Relaxed structures: FeGa2Te4

A uniaxial stress strained FeGa2Te4 along [001]. Positive strain is tensile. The atoms and the rest of the lattice relaxed, so that the only stress is the imposed one.

FeGa2Te4 (P-42m), spin-polarized, not the ground state, relaxed in HISS:
{"group": "P-42m", "cell": {"a": 5.908, "c": 6.18}, "sites": [["Fe", "1a", 0, 0, 0], ["Ga", "2f", 0, 0.5, 0.5], ["Te", "4n", 0.2657, 0.2657, 0.2429]]}

FeGa2Te4 (P-42m), -1.2% uniaxial strain along [001], spin-polarized, not the ground state, relaxed in r2SCAN:
{"group": "P-42m", "cell": {"a": 5.937, "c": 6.075}, "sites": [["Fe", "1a", 0, 0, 0], ["Ga", "2f", 0, 0.5, 0.5], ["Te", "4n", 0.2625, 0.2625, 0.235]]}

FeGa2Te4 (P-42m), -1.2% uniaxial strain along [001], spin-polarized, not the ground state, relaxed in PBEsol:
{"group": "P-42m", "cell": {"a": 5.875, "c": 5.886}, "sites": [["Fe", "1a", 0, 0, 0], ["Ga", "2f", 0, 0.5, 0.5], ["Te", "4n", 0.2637, 0.2637, 0.2227]]}

FeGa2Te4 (P-42m), -1.2% uniaxial strain along [001], spin-polarized, not the ground state, relaxed in HSE06:
{"group": "P-42m", "cell": {"a": 5.955, "c": 6.113}, "sites": [["Fe", "1a", 0, 0, 0], ["Ga", "2f", 0, 0.5, 0.5], ["Te", "4n", 0.2653, 0.2653, 0.2386]]}

FeGa2Te4 (P-42m), -1.2% uniaxial strain along [001], spin-polarized, not the ground state, relaxed in HISS:
{"group": "P-42m", "cell": {"a": 5.927, "c": 6.106}, "sites": [["Fe", "1a", 0, 0, 0], ["Ga", "2f", 0, 0.5, 0.5], ["Te", "4n", 0.2661, 0.2661, 0.2413]]}

FeGa2Te4 (P-42m), -2.4% uniaxial strain along [001], spin-polarized, not the ground state, relaxed in r2SCAN:
{"group": "P-42m", "cell": {"a": 5.959, "c": 6.001}, "sites": [["Fe", "1a", 0, 0, 0], ["Ga", "2f", 0, 0.5, 0.5], ["Te", "4n", 0.2627, 0.2627, 0.2335]]}

FeGa2Te4 (P-42m), -2.4% uniaxial strain along [001], spin-polarized, not the ground state, relaxed in PBEsol:
{"group": "P-42m", "cell": {"a": 5.9, "c": 5.815}, "sites": [["Fe", "1a", 0, 0, 0], ["Ga", "2f", 0, 0.5, 0.5], ["Te", "4n", 0.2639, 0.2639, 0.2211]]}

FeGa2Te4 (P-42m), -2.4% uniaxial strain along [001], spin-polarized, not the ground state, relaxed in HSE06:
{"group": "P-42m", "cell": {"a": 5.976, "c": 6.039}, "sites": [["Fe", "1a", 0, 0, 0], ["Ga", "2f", 0, 0.5, 0.5], ["Te", "4n", 0.2656, 0.2656, 0.2371]]}

FeGa2Te4 (P-42m), -2.4% uniaxial strain along [001], spin-polarized, not the ground state, relaxed in HISS:
{"group": "P-42m", "cell": {"a": 5.947, "c": 6.032}, "sites": [["Fe", "1a", 0, 0, 0], ["Ga", "2f", 0, 0.5, 0.5], ["Te", "4n", 0.2664, 0.2664, 0.2397]]}

FeGa2Te4 (P-42m), -3.6% uniaxial strain along [001], spin-polarized, not the ground state, relaxed in r2SCAN:
{"group": "P-42m", "cell": {"a": 5.982, "c": 5.927}, "sites": [["Fe", "1a", 0, 0, 0], ["Ga", "2f", 0, 0.5, 0.5], ["Te", "4n", 0.2629, 0.2629, 0.232]]}

FeGa2Te4 (P-42m), -3.6% uniaxial strain along [001], spin-polarized, not the ground state, relaxed in PBEsol:
{"group": "P-42m", "cell": {"a": 5.926, "c": 5.743}, "sites": [["Fe", "1a", 0, 0, 0], ["Ga", "2f", 0, 0.5, 0.5], ["Te", "4n", 0.2639, 0.2639, 0.2196]]}

FeGa2Te4 (P-42m), -3.6% uniaxial strain along [001], spin-polarized, not the ground state, relaxed in HSE06:
{"group": "P-42m", "cell": {"a": 5.996, "c": 5.964}, "sites": [["Fe", "1a", 0, 0, 0], ["Ga", "2f", 0, 0.5, 0.5], ["Te", "4n", 0.2659, 0.2659, 0.2354]]}

FeGa2Te4 (P-42m), -3.6% uniaxial strain along [001], spin-polarized, not the ground state, relaxed in HISS:
{"group": "P-42m", "cell": {"a": 5.968, "c": 5.957}, "sites": [["Fe", "1a", 0, 0, 0], ["Ga", "2f", 0, 0.5, 0.5], ["Te", "4n", 0.2667, 0.2667, 0.2381]]}

FeGa2Te4 (P-42m), -3.6% uniaxial strain along [001], other dimensions held, spin-polarized, not the ground state, relaxed in r2SCAN:
{"group": "P-42m", "cell": {"a": 5.915, "c": 5.927}, "sites": [["Fe", "1a", 0, 0, 0], ["Ga", "2f", 0, 0.5, 0.5], ["Te", "4n", 0.2645, 0.2645, 0.231]]}

FeGa2Te4 (P-42m), -3.6% uniaxial strain along [001], other dimensions held, spin-polarized, not the ground state, relaxed in PBEsol:
{"group": "P-42m", "cell": {"a": 5.852, "c": 5.743}, "sites": [["Fe", "1a", 0, 0, 0], ["Ga", "2f", 0, 0.5, 0.5], ["Te", "4n", 0.266, 0.266, 0.2184]]}

FeGa2Te4 (P-42m), -3.6% uniaxial strain along [001], other dimensions held, spin-polarized, not the ground state, relaxed in HSE06:
{"group": "P-42m", "cell": {"a": 5.936, "c": 5.964}, "sites": [["Fe", "1a", 0, 0, 0], ["Ga", "2f", 0, 0.5, 0.5], ["Te", "4n", 0.2674, 0.2674, 0.2343]]}

FeGa2Te4 (P-42m), -3.6% uniaxial strain along [001], other dimensions held, spin-polarized, not the ground state, relaxed in HISS:
{"group": "P-42m", "cell": {"a": 5.908, "c": 5.957}, "sites": [["Fe", "1a", 0, 0, 0], ["Ga", "2f", 0, 0.5, 0.5], ["Te", "4n", 0.2681, 0.2681, 0.2371]]}
